Relaxed structures: NiCuAl3

In NiCuAl3, one Ni atom in 9 (site 3 of 3) was replaced by Fe or Pd. All runs used one cell of 45 atoms, in which the atoms and the lattice relaxed.

NiCuAl3 (P3m1), relaxed in PBE:
{"group": "P3m1", "cell": {"a": 4.102, "c": 14.807}, "sites": [["Al", "1a", 0, 0, 0.325], ["Al", "1a", 0, 0, 0.6656], ["Al", "1a", 0, 0, 0.9992], ["Al", "1b", "1/3", "2/3", 0.2184], ["Al", "1b", "1/3", "2/3", 0.5531], ["Al", "1b", "1/3", "2/3", 0.8776], ["Al", "1c", "2/3", "1/3", 0.1229], ["Al", "1c", "2/3", "1/3", 0.4539], ["Al", "1c", "2/3", "1/3", 0.7796], ["Cu", "1b", "1/3", "2/3", 0.0508], ["Cu", "1b", "1/3", "2/3", 0.385], ["Cu", "1c", "2/3", "1/3", 0.9494], ["Ni", "1b", "1/3", "2/3", 0.7159], ["Ni", "1c", "2/3", "1/3", 0.2864], ["Ni", "1c", "2/3", "1/3", 0.6171]]}

Fe substituting for Ni (site 3 of 3) in NiCuAl3 (P3m1), 1 in 9, relaxed in PBE:
{"group": "P31m", "cell": {"a": 7.098, "c": 14.835}, "sites": [["Al", "1a", 0, 0, 0.2206], ["Al", "1a", 0, 0, 0.5481], ["Al", "1a", 0, 0, 0.8753], ["Al", "2b", "1/3", "2/3", 0.2202], ["Al", "2b", "1/3", "2/3", 0.5458], ["Al", "2b", "1/3", "2/3", 0.8766], ["Al", "3c", 0, 0.3256, 0.7811], ["Al", "3c", 0, 0.3333, 0.1223], ["Al", "3c", 0, 0.334, 0.4467], ["Al", "3c", 0, 0.6667, 0.3343], ["Al", "3c", 0, 0.667, 0.9999], ["Al", "3c", 0, 0.6697, 0.6784], ["Cu", "1a", 0, 0, 0.0493], ["Cu", "2b", "1/3", "2/3", 0.0506], ["Cu", "3c", 0, 0.3342, 0.95], ["Cu", "3c", 0, 0.3363, 0.6147], ["Fe", "1a", 0, 0, 0.7129], ["Ni", "1a", 0, 0, 0.3837], ["Ni", "2b", "1/3", "2/3", 0.3824], ["Ni", "2b", "1/3", "2/3", 0.7129], ["Ni", "3c", 0, 0.3331, 0.2837]]}

Pd substituting for Ni (site 3 of 3) in NiCuAl3 (P3m1), 1 in 9, relaxed in PBE:
{"group": "P31m", "cell": {"a": 7.128, "c": 14.863}, "sites": [["Al", "1a", 0, 0, 0.1173], ["Al", "1a", 0, 0, 0.4581], ["Al", "1a", 0, 0, 0.7795], ["Al", "2b", "1/3", "2/3", 0.1217], ["Al", "2b", "1/3", "2/3", 0.4545], ["Al", "2b", "1/3", "2/3", 0.7792], ["Al", "3c", 0, 0.3326, 0.9981], ["Al", "3c", 0, 0.3334, 0.6659], ["Al", "3c", 0, 0.3406, 0.3289], ["Al", "3c", 0, 0.6588, 0.2172], ["Al", "3c", 0, 0.6656, 0.554], ["Al", "3c", 0, 0.6658, 0.8769], ["Cu", "1a", 0, 0, 0.9471], ["Cu", "2b", "1/3", "2/3", 0.9487], ["Cu", "3c", 0, 0.6652, 0.0497], ["Cu", "3c", 0, 0.6669, 0.3865], ["Ni", "1a", 0, 0, 0.6186], ["Ni", "2b", "1/3", "2/3", 0.286], ["Ni", "2b", "1/3", "2/3", 0.6174], ["Ni", "3c", 0, 0.6663, 0.7159], ["Pd", "1a", 0, 0, 0.2847]]}
